Relaxed structures: Mg3ZnO4

In Mg3ZnO4, every Mg atom was replaced by Sr or Cd. Each began in the structure of Mg3ZnO4, and the atoms and the lattice relaxed within its symmetry.

Mg3ZnO4 (Cmmm), relaxed in LDA (VASP):
{"group": "Cmmm", "cell": {"a": 5.901, "b": 8.353, "c": 2.958}, "sites": [["Mg", "2a", 0, 0, 0], ["Mg", "4f", 0.25, 0.25, 0.5], ["O", "4h", 0.2451, 0, 0.5], ["O", "4i", 0, 0.2471, 0], ["Zn", "2b", 0, 0.5, 0]]}

Sr3ZnO4 (Cmmm), unstable to distortion according to a learned potential, relaxed in PBEsol (Quantum ESPRESSO):
{"group": "Cmmm", "cell": {"a": 6.892, "b": 10.403, "c": 3.404}, "sites": [["O", "4h", 0.2114, 0.5, 0.5], ["O", "4i", 0, 0.2314, 0], ["Sr", "2a", 0, 0, 0], ["Sr", "4f", 0.25, 0.25, 0.5], ["Zn", "2b", 0, 0.5, 0]]}

Sr3ZnO4 (Cmmm), unstable to distortion according to a learned potential, relaxed in LDA (VASP):
{"group": "Cmmm", "cell": {"a": 6.845, "b": 10.2, "c": 3.39}, "sites": [["O", "4h", 0.2124, 0.5, 0.5], ["O", "4i", 0, 0.2356, 0], ["Sr", "2a", 0, 0, 0], ["Sr", "4f", 0.25, 0.25, 0.5], ["Zn", "2b", 0, 0.5, 0]]}

Cd3ZnO4 (Cmmm), relaxed in LDA (VASP):
{"group": "Cmmm", "cell": {"a": 6.45, "b": 9.088, "c": 3.239}, "sites": [["Cd", "2a", 0, 0, 0], ["Cd", "4f", 0.25, 0.25, 0.5], ["O", "4h", 0.2431, 0.5, 0.5], ["O", "4i", 0, 0.2735, 0], ["Zn", "2b", 0, 0.5, 0]]}
